Relaxed structures: CaLa3Se4

In CaLa3Se4, every La atom was replaced by Ce, Gd or Lu. Each began in the structure of CaLa3Se4, and the atoms and the lattice relaxed within its symmetry.

CaLa3Se4 (Cmmm), relaxed in HSE06 (our DFT code):
{"group": "Cmmm", "cell": {"a": 8.604, "b": 12.083, "c": 4.248}, "sites": [["Ca", "2a", 0, 0, 0], ["La", "2b", 0, 0.5, 0], ["La", "4f", 0.25, 0.25, 0.5], ["Se", "4h", 0.2412, 0, 0.5], ["Se", "4i", 0, 0.2445, 0]]}

CaLa3Se4 (Cmmm), relaxed in optB88-vdW (CP2K):
{"group": "Cmmm", "cell": {"a": 8.647, "b": 12.165, "c": 4.283}, "sites": [["Ca", "2a", 0, 0, 0], ["La", "2b", 0, 0.5, 0], ["La", "4f", 0.25, 0.25, 0.5], ["Se", "4h", 0.2396, 0, 0.5], ["Se", "4i", 0, 0.2441, 0]]}

CaCe3Se4 (Cmmm), spin-polarized, relaxed in r2SCAN (our DFT code) (doubtful):
{"group": "Cmmm", "cell": {"a": 8.56, "b": 12.014, "c": 4.239}, "sites": [["Ca", "2a", 0, 0, 0], ["Ce", "2b", 0, 0.5, 0], ["Ce", "4f", 0.25, 0.25, 0.5], ["Se", "4h", 0.242, 0, 0.5], ["Se", "4i", 0, 0.2468, 0]]}

CaCe3Se4 (Cmmm), spin-polarized, relaxed in HSE06 (our DFT code):
{"group": "Cmmm", "cell": {"a": 8.509, "b": 11.969, "c": 4.222}, "sites": [["Ca", "2a", 0, 0, 0], ["Ce", "2b", 0, 0.5, 0], ["Ce", "4f", 0.25, 0.25, 0.5], ["Se", "4h", 0.2437, 0, 0.5], ["Se", "4i", 0, 0.2457, 0]]}

CaGd3Se4 (Cmmm), spin-polarized, not the ground state, relaxed in r2SCAN (our DFT code):
{"group": "Cmmm", "cell": {"a": 8.28, "b": 11.677, "c": 4.124}, "sites": [["Ca", "2a", 0, 0, 0], ["Gd", "2b", 0, 0.5, 0], ["Gd", "4f", 0.25, 0.25, 0.5], ["Se", "4h", 0.2493, 0, 0.5], ["Se", "4i", 0, 0.2493, 0]]}

CaGd3Se4 (Cmmm), spin-polarized, not the ground state, relaxed in HSE06 (our DFT code):
{"group": "Cmmm", "cell": {"a": 8.298, "b": 11.665, "c": 4.102}, "sites": [["Ca", "2a", 0, 0, 0], ["Gd", "2b", 0, 0.5, 0], ["Gd", "4f", 0.25, 0.25, 0.5], ["Se", "4h", 0.2488, 0, 0.5], ["Se", "4i", 0, 0.2489, 0]]}

CaLu3Se4 (Cmmm), relaxed in r2SCAN (our DFT code):
{"group": "Cmmm", "cell": {"a": 8.046, "b": 11.328, "c": 3.997}, "sites": [["Ca", "2a", 0, 0, 0], ["Lu", "2b", 0, 0.5, 0], ["Lu", "4f", 0.25, 0.25, 0.5], ["Se", "4h", 0.2439, 0.5, 0.5], ["Se", "4i", 0, 0.2527, 0]]}

CaLu3Se4 (Cmmm), relaxed in HSE06 (our DFT code):
{"group": "Cmmm", "cell": {"a": 8.06, "b": 11.342, "c": 4.006}, "sites": [["Ca", "2a", 0, 0, 0], ["Lu", "2b", 0, 0.5, 0], ["Lu", "4f", 0.25, 0.25, 0.5], ["Se", "4h", 0.2443, 0.5, 0.5], ["Se", "4i", 0, 0.2523, 0]]}

CaLu3Se4 (Cmmm), relaxed in optB88-vdW (CP2K):
{"group": "Cmmm", "cell": {"a": 8.048, "b": 11.358, "c": 4.023}, "sites": [["Ca", "2a", 0, 0, 0], ["Lu", "2b", 0, 0.5, 0], ["Lu", "4f", 0.25, 0.25, 0.5], ["Se", "4h", 0.2445, 0.5, 0.5], ["Se", "4i", 0, 0.2526, 0]]}

CaLu3Se4 (Cmmm), held on the lattice of CaLa3Se4, relaxed in PBEsol (our DFT code):
{"group": "Cmmm", "cell": {"a": 8.485, "b": 11.963, "c": 4.22}, "sites": [["Ca", "2a", 0, 0, 0], ["Lu", "2b", 0, 0.5, 0], ["Lu", "4f", 0.25, 0.25, 0.5], ["Se", "4h", 0.2377, 0.5, 0.5], ["Se", "4i", 0, 0.2558, 0]]}

CaLu3Se4 (Cmmm), held on the lattice of CaLa3Se4, relaxed in r2SCAN (our DFT code):
{"group": "Cmmm", "cell": {"a": 8.607, "b": 12.13, "c": 4.277}, "sites": [["Ca", "2a", 0, 0, 0], ["Lu", "2b", 0, 0.5, 0], ["Lu", "4f", 0.25, 0.25, 0.5], ["Se", "4h", 0.2371, 0.5, 0.5], ["Se", "4i", 0, 0.2562, 0]]}

CaLu3Se4 (Cmmm), held on the lattice of CaLa3Se4, relaxed in HSE06 (our DFT code):
{"group": "Cmmm", "cell": {"a": 8.604, "b": 12.083, "c": 4.247}, "sites": [["Ca", "2a", 0, 0, 0], ["Lu", "2b", 0, 0.5, 0], ["Lu", "4f", 0.25, 0.25, 0.5], ["Se", "4h", 0.2378, 0.5, 0.5], ["Se", "4i", 0, 0.2554, 0]]}
